Relaxed structures: Cd6S4SeTe

One point defect at a time was put into Cd6S4SeTe: S vacancy (site 1 of 2); Cd vacancy (next to 4 S). The perfect cell has 24 atoms. Its lattice was held, and the atoms relaxed.

Cd6S4SeTe (R3), relaxed in r2SCAN:
{"group": "R3", "cell": {"a": 7.389, "c": 20.874}, "sites": [["Cd", "3a", 0, 0, 0.1612], ["Cd", "3a", 0, 0, 0.4909], ["Cd", "3a", 0, 0, 0.8361], ["Cd", "9b", 0.0265, 0.6893, 0.6709], ["S", "3a", 0, 0, 0.9594], ["S", "9b", 0.0031, 0.674, 0.7929], ["Se", "3a", 0, 0, 0.62], ["Te", "3a", 0, 0, 0.2948]]}

Cd6S4SeTe (R3), relaxed in PBEsol:
{"group": "R3", "cell": {"a": 7.318, "c": 20.688}, "sites": [["Cd", "3a", 0, 0, 0.164], ["Cd", "3a", 0, 0, 0.5093], ["Cd", "3a", 0, 0, 0.8386], ["Cd", "9b", 0.0042, 0.6441, 0.6623], ["S", "3a", 0, 0, 0.0408], ["S", "9b", 0.0073, 0.6699, 0.8737], ["Se", "3a", 0, 0, 0.3802], ["Te", "3a", 0, 0, 0.705]]}

A neutral S vacancy (site 1 of 2) in Cd6S4SeTe (R3), 24-atom cell, relaxed in r2SCAN:
23
Lattice="-3.6946 -6.3993 0 3.6946 -6.3993 0 -3.6946 -2.1331 13.916" pbc="T T T"
Cd 1.171 -10.677 0.035
Cd -2.303 -8.371 0.049
Te 0.191 -4.396 0.721
Se 0.206 -8.38 0.838
S -3.616 -6.387 0.916
Cd 0.06 -8.506 3.518
Cd -3.665 -6.399 3.463
Cd 0.055 -4.308 3.529
S -2.432 -8.536 4.303
S -2.423 -4.272 4.317
S 1.299 -6.406 4.388
Cd -2.522 -8.593 6.842
Cd -2.472 -12.734 6.923
Cd -2.427 -4.322 6.861
S -3.722 -10.67 7.782
Se -3.693 -6.423 7.898
Te -0.046 -8.555 8.091
Cd -3.946 -11.08 10.252
Cd -3.958 -5.908 10.472
Cd -0.586 -8.563 10.966
S -2.539 -12.83 11.341
S -2.422 -4.155 11.354
Cd -2.079 -8.663 13.289

A neutral S vacancy (site 1 of 2) in Cd6S4SeTe (R3), 24-atom cell, relaxed in PBEsol:
23
Lattice="-3.659 -6.3376 0 3.659 -6.3376 0 -3.659 -2.1125 13.7923" pbc="T T T"
Cd 1.153 -10.571 0.031
Cd -2.289 -8.292 0.047
Te 0.186 -4.362 0.709
Se 0.202 -8.289 0.827
S -3.592 -6.324 0.908
Cd -3.628 -6.336 3.435
Cd 0.06 -8.424 3.488
Cd 0.054 -4.267 3.496
S -2.409 -8.455 4.262
S 1.286 -6.343 4.348
S -2.399 -4.23 4.277
Cd -2.491 -8.513 6.78
Cd -2.402 -4.281 6.8
Cd -2.45 -12.605 6.862
S -3.686 -10.563 7.717
Se -3.657 -6.363 7.825
Te -0.04 -8.471 8.026
Cd -3.901 -10.969 10.17
Cd -3.915 -5.859 10.383
Cd -0.572 -8.485 10.862
S -2.518 -12.722 11.242
S -2.402 -4.108 11.256
Cd -2.057 -8.576 13.168

A neutral Cd vacancy (next to 4 S) in Cd6S4SeTe (R3), 24-atom cell, spin-polarized, relaxed in r2SCAN:
23
Lattice="-3.6946 -6.3993 0 3.6946 -6.3993 0 -3.6946 -2.1331 13.916" pbc="T T T"
Te 0 -4.266 0.844
Se 0 -8.532 0.944
S -3.695 -6.399 0.867
Cd 0 -8.532 3.705
Cd 0 -4.266 3.705
S -2.467 -8.547 4.316
S 1.221 -6.389 4.316
S -2.449 -4.262 4.316
Cd -2.404 -12.621 6.782
Cd -2.646 -8.57 6.782
Cd -2.339 -4.406 6.782
S -3.695 -10.665 7.817
Te 0 -8.532 7.804
Se -3.695 -6.399 7.899
Cd -3.695 -10.665 10.388
Cd 0 -8.532 10.611
Cd -3.695 -6.399 10.592
S -2.486 -12.765 11.28
S -2.481 -8.569 11.28
S -2.422 -4.263 11.28
Cd -2.668 -12.877 13.843
Cd -6.123 -10.448 13.843
Cd -2.292 -8.671 13.843

A neutral Cd vacancy (next to 4 S) in Cd6S4SeTe (R3), 24-atom cell, spin-polarized, relaxed in PBEsol:
23
Lattice="-3.659 -6.3376 0 3.659 -6.3376 0 -3.659 -2.1125 13.7923" pbc="T T T"
Te 0 -4.225 0.848
Se 0 -8.45 0.948
S -3.659 -6.338 0.886
Cd 0 -8.45 3.696
Cd 0 -4.225 3.69
S -2.455 -8.445 4.261
S 1.232 -6.326 4.261
S -2.436 -4.241 4.261
Cd -2.393 -12.503 6.71
Cd -2.612 -8.496 6.71
Cd -2.314 -4.352 6.71
S -3.659 -10.563 7.748
Te 0 -8.45 7.735
Se -3.659 -6.338 7.811
Cd -3.659 -10.563 10.298
Cd 0 -8.45 10.517
Cd -3.659 -6.338 10.479
S -2.46 -12.643 11.183
S -2.457 -8.484 11.183
S -2.402 -4.223 11.183
Cd -2.642 -12.756 13.725
Cd -6.067 -10.347 13.725
Cd -2.268 -8.585 13.725
